Monoclinic Cd2Zn3SSe4 from first principles

This crystal was built from Mg2Zn3SSe4 (Cm; itself made from ZnSe by substitution) by replacing Mg by Cd.

HSE06: hybrid DFT (our DFT code), gave the structure
r2SCAN: meta-GGA DFT (our DFT code), relaxed for itself
MACE-MPA-0: machine-learned potential, relaxed for itself
PBEsol: plane-wave DFT (our DFT code), relaxed for itself

Computing times, on virtual CPUs of a shared AMD EPYC server
Method | k-points | One run
HSE06 (our DFT code) | 4×3×4 | 93 s on 2 CPUs
PBEsol (our DFT code) | 6×5×6 | 1.8 min on 1 CPU
r2SCAN (our DFT code) | 6×5×6 | 3.2 min on 1 CPU
MACE-MPA-0 | n/a | under 1 s on 1 CPU
One run is the wall time to compute the 10-atom cell from scratch, at fixed geometry with those k-points, plus any analysis of its bands, orbitals and charges, which differs between methods. Semilocal runs correct the energies, forces and stresses of HSE06 (our DFT code) for a coarse k-mesh, and a single run's time leaves them out.

The formation energy's elemental references include the S8 molecule. The HSE06 k-mesh is coarse, which can put its gap about 0.05 eV off.

The crystal is monoclinic (Cm). Its primitive cell in POSCAR format:
Cd2Zn3SSe4
1.0
0 4.1061 0
-1.5891 0 5.6336
9.0678 -2.0531 5.614
Cd S Zn Se
2 1 3 4
Direct
0.9971 0.9858 0.9942
0.2034 0.8026 0.4068
0.4997 0.7245 0.9994
0.5955 0.4057 0.1909
0.801 0.2048 0.602
0.4033 0.6019 0.8066
0.0977 0.1676 0.1954
0.6983 0.5264 0.3965
0.3082 0.9599 0.6163
0.8959 0.3708 0.7919

Property | HSE06 | r2SCAN | MACE-MPA-0 | PBEsol
Band gap (eV) | 1.97 | 1.48 | n/a | 0.91
Formation energy (eV/atom) | −0.834 | −0.825 | −0.691 | −0.644
Volume per atom (Å³) | 24.64 | 24.31 | 25.37 | 23.81
Bulk modulus (GPa) | n/a | n/a | 50 | 61
Harmonic-mean electron mass (m_e) | n/a | 0.123 | n/a | 0.086
Harmonic-mean hole mass (m_e) | n/a | 0.31 | n/a | 0.22
Shear modulus (GPa) | n/a | n/a | 20 | 23

In HSE06 the gap is direct. mBEEF in the program VASP has no result, as its relaxation didn't settle in 14 steps.

At 0 K, HSE06 finds no imaginary vibration at the zone centre.